Trigonal YMn3Co from first principles

The starting structure is that of YRuGa3 (Pm-3m), with Ru replaced by Co, and Ga replaced by Mn.

Method
VASP relaxed the atoms and the lattice in PBE, with PBE PAW potentials (Mn_pv, Co, Y_sv), a 520 eV cutoff, Gaussian smearing of 0.1 eV and 4×4×4 k-points along the computed cell's own vectors. The spins are collinear and spin–orbit coupling is left out, so no moment has an orbital part. An atom's moment is the part within a sphere round it, so the atoms' moments needn't add up to the cell's. In a test, such moments on V to Ni lay typically 0.2 to 0.4 μB from measured ordered moments. In a test, a search of spin orders like the one below ended with antiparallel spins for three in four known antiferromagnets, and with parallel ones for seven in eight ferromagnets.

Computing times, on virtual CPUs of a shared server
Method | k-points | Work | Runs | Total CPU time
PBE (VASP) | 4×4×4 | 1 cell of 15 atoms, relaxed | 10 | 3.4 h
A total includes any relaxation, mostly from another method's geometry, and further runs for band edges, spin states, other properties or references, whose cells and meshes can differ.

A machine-learned potential finds that the relaxed structure, once disturbed, distorts and gains about 66 meV per atom or more. The PBE formation energy is against the pure elements, each relaxed by the same method, and has no fitted corrections. In a test on known compounds, such values lay typically 0.05 eV per atom from measured enthalpies, and over 0.18 in one case of ten.

Structure
The crystal is trigonal, R-3m (No. 166, hexagonal axes), with a = 8.887 Å, c = 10.626 Å. These and the sites are of the conventional cell, and the computed one has 15 atoms.

Element | Site | Position | Spin moment in PBE (μB)
Mn | 3b | 0, 0, 1/2 | −3.85
Mn | 6c | 0, 0, 0.1759 | −3.06
Mn | 18h | 0.1360, 0.2720, 0.0694 | 2.88
Co | 9d | 0, 1/2, 1/2 | 0.97
Y | 9e | 0, 1/2, 0 | −0.02

Results
Property | Method and value
Net spin moment of the 15-atom cell | PBE gives 10.06 μB
Formation energy | PBE gives 0.245 eV/atom
Volume | PBE gives 16.15 Å³ per atom

In PBE the state given has antiparallel spins that don't cancel, and no gap or one of under 0.1 eV. Its spins started with sizes of 4 μB on Mn and 2.5 μB on Co. The crystal was first relaxed from a start with parallel spins, and two other patterns of signs were then tried at that geometry. The lower lay 18 meV per atom of Co or Mn below the first state, so it was relaxed in its turn and is the one given. The first had parallel spins, with a net moment of 34.04 μB for this cell. An order that wasn't tried may lie lower. The relaxation kept the symmetry of the atoms and their starting spins. Any distortions of under 0.02 Å were then averaged out. The crystal started in the space group Pm-3m and ended in R-3m. That change may belong to this one state at 0 K, and need not be seen in a sample.

As the formation energy is positive, the crystal is unstable against its elements in this method.